Relaxed structures: Sc4InN5

One point defect at a time was put into Sc4InN5: N vacancy (site 1 of 3); N vacancy (site 2 of 3); In-on-Sc antisite (site 2 of 2). The perfect cell has 30 atoms. Its lattice was held, and the atoms relaxed.

A neutral N vacancy (site 1 of 3) in Sc4InN5 (R-3m), 30-atom cell, relaxed in r2SCAN (VASP):
29
Lattice="-4.8289 -2.788 0 -4.8289 2.788 0 1.6096 -0.9293 -13.0505" pbc="T T T"
N -8.045 -0.927 -13.033
N -4.829 -0.933 -13.033
N -1.612 -0.928 -13.034
Sc -4.829 -2.71 -11.809
Sc -6.506 -0.039 -11.809
Sc -3.15 -0.04 -11.81
N -3.22 -1.858 -10.44
N -1.61 0.93 -10.44
Sc -4.829 -1.02 -9.116
Sc -7.97 -0.884 -9.116
Sc -1.689 -0.884 -9.114
N -6.427 0.007 -7.92
N -3.232 0.007 -7.919
N 0 -0.013 -7.92
In -6.439 -1.858 -6.487
In -3.22 -1.859 -6.487
In -4.829 0.929 -6.517
N -4.829 -0.929 -5.171
N -1.609 -0.93 -5.174
N -3.22 1.858 -5.171
Sc -6.437 0.004 -3.873
Sc -3.218 -0.001 -3.873
Sc -0.003 -0.004 -3.873
N -6.438 -1.855 -2.605
N -3.222 -1.861 -2.605
N -4.826 0.928 -2.605
Sc -4.829 -0.93 -1.319
Sc -1.609 -0.929 -1.282
Sc -3.219 1.858 -1.319

A neutral N vacancy (site 1 of 3) in Sc4InN5 (R-3m), 30-atom cell, relaxed in PBEsol (VASP):
29
Lattice="-4.7971 -2.7696 0 -4.7971 2.7696 0 1.599 -0.9232 -12.9494" pbc="T T T"
N -7.991 -0.92 -12.931
N -4.797 -0.928 -12.931
N -1.603 -0.921 -12.932
Sc -4.797 -2.689 -11.72
Sc -6.466 -0.041 -11.72
Sc -3.127 -0.041 -11.721
N -3.198 -1.846 -10.363
N -1.599 0.923 -10.363
Sc -4.797 -1.017 -9.048
Sc -7.914 -0.876 -9.048
Sc -1.68 -0.876 -9.046
N -6.383 0.007 -7.871
N -3.212 0.008 -7.871
N 0 -0.015 -7.871
In -4.797 0.923 -6.465
In -6.396 -1.845 -6.438
In -3.199 -1.847 -6.438
N -4.797 -0.922 -5.119
N -1.599 -0.923 -5.124
N -3.199 1.846 -5.119
Sc -6.395 0.004 -3.839
Sc -3.197 -0.001 -3.838
Sc -0.003 -0.003 -3.839
N -6.396 -1.843 -2.58
N -3.201 -1.849 -2.58
N -4.794 0.922 -2.581
Sc -4.797 -0.923 -1.308
Sc -1.599 -0.923 -1.272
Sc -3.198 1.846 -1.308

A neutral N vacancy (site 2 of 3) in Sc4InN5 (R-3m), 30-atom cell, relaxed in r2SCAN (VASP):
29
Lattice="-4.8289 -2.788 0 -4.8289 2.788 0 1.6096 -0.9293 -13.0505" pbc="T T T"
N -3.22 -3.712 -13.035
N -4.834 -0.931 -13.035
N -1.604 -0.932 -13.032
Sc -4.829 -2.787 -11.798
Sc -6.439 0 -11.798
Sc -3.22 0 -11.748
N -3.219 -1.85 -10.411
N -4.824 0.927 -10.413
N -1.617 0.925 -10.411
Sc -4.915 -0.979 -9.215
Sc -1.524 -0.979 -9.214
Sc -8.048 -0.83 -9.215
N -6.438 0.001 -7.906
N 0 -0.001 -7.906
In -3.219 -1.823 -6.512
In -4.797 0.911 -6.511
In -1.641 0.912 -6.512
N -8.047 -0.913 -5.16
N -4.843 -0.938 -5.16
N -1.596 -0.937 -5.161
Sc -4.829 -2.787 -3.875
Sc -6.439 -0.001 -3.875
Sc -3.218 -0.001 -3.854
N -3.219 -1.854 -2.598
N -4.825 0.927 -2.597
N -1.614 0.927 -2.598
Sc -4.83 -0.926 -1.291
Sc -1.604 -0.933 -1.29
Sc -3.223 1.858 -1.291

A neutral In-on-Sc antisite (site 2 of 2) in Sc4InN5 (R-3m), 30-atom cell, relaxed in r2SCAN (VASP):
30
Lattice="-4.8289 -2.788 0 -4.8289 2.788 0 1.6096 -0.9293 -13.0505" pbc="T T T"
N -3.219 1.859 -13.044
Sc -6.434 0.003 -11.768
Sc -3.219 -0.005 -11.768
Sc -0.005 0.003 -11.768
N -3.219 -1.797 -10.489
N -4.882 0.899 -10.489
N -1.556 0.899 -10.49
In -3.219 1.859 -9.204
Sc -4.829 -0.929 -9.15
Sc -1.61 -0.929 -9.15
N -6.423 0.009 -7.866
N -3.219 -0.018 -7.866
N -0.016 0.009 -7.866
In -3.219 -1.866 -6.506
In -4.823 0.933 -6.506
In -1.615 0.933 -6.506
N -4.829 -0.929 -5.136
N -1.61 -0.929 -5.136
N -3.219 1.859 -5.139
Sc -6.437 0.001 -3.891
Sc -3.219 -0.002 -3.891
Sc -0.002 0.001 -3.889
N -3.22 -1.86 -2.592
N -4.829 0.931 -2.592
N -1.609 0.929 -2.592
Sc -4.829 -0.928 -1.302
Sc -1.611 -0.93 -1.302
Sc -3.218 1.858 -1.303
N -6.438 0 -0.016
N -3.219 0 -0.016

A neutral In-on-Sc antisite (site 2 of 2) in Sc4InN5 (R-3m), 30-atom cell, relaxed in PBEsol (VASP):
30
Lattice="-4.7971 -2.7696 0 -4.7971 2.7696 0 1.599 -0.9232 -12.9494" pbc="T T T"
N -3.198 1.846 -12.942
Sc -6.392 0.002 -11.682
Sc -3.198 -0.005 -11.682
Sc -0.004 0.003 -11.682
N -3.198 -1.776 -10.417
N -4.858 0.888 -10.417
N -1.538 0.888 -10.417
Sc -4.797 -0.923 -9.083
Sc -1.599 -0.923 -9.083
In -3.198 1.846 -9.146
N -6.379 0.01 -7.812
N -3.198 -0.02 -7.812
N -0.017 0.01 -7.811
In -3.198 -1.855 -6.452
In -4.79 0.927 -6.452
In -1.606 0.927 -6.452
N -4.797 -0.923 -5.083
N -1.599 -0.923 -5.083
N -3.198 1.846 -5.084
Sc -6.394 0.001 -3.856
Sc -3.198 -0.002 -3.856
Sc -0.002 0.001 -3.853
N -3.199 -1.848 -2.567
N -4.797 0.925 -2.567
N -1.598 0.923 -2.567
Sc -4.797 -0.921 -1.291
Sc -1.601 -0.924 -1.291
Sc -3.196 1.845 -1.292
N -6.396 0 -0.019
N -3.198 0 -0.019
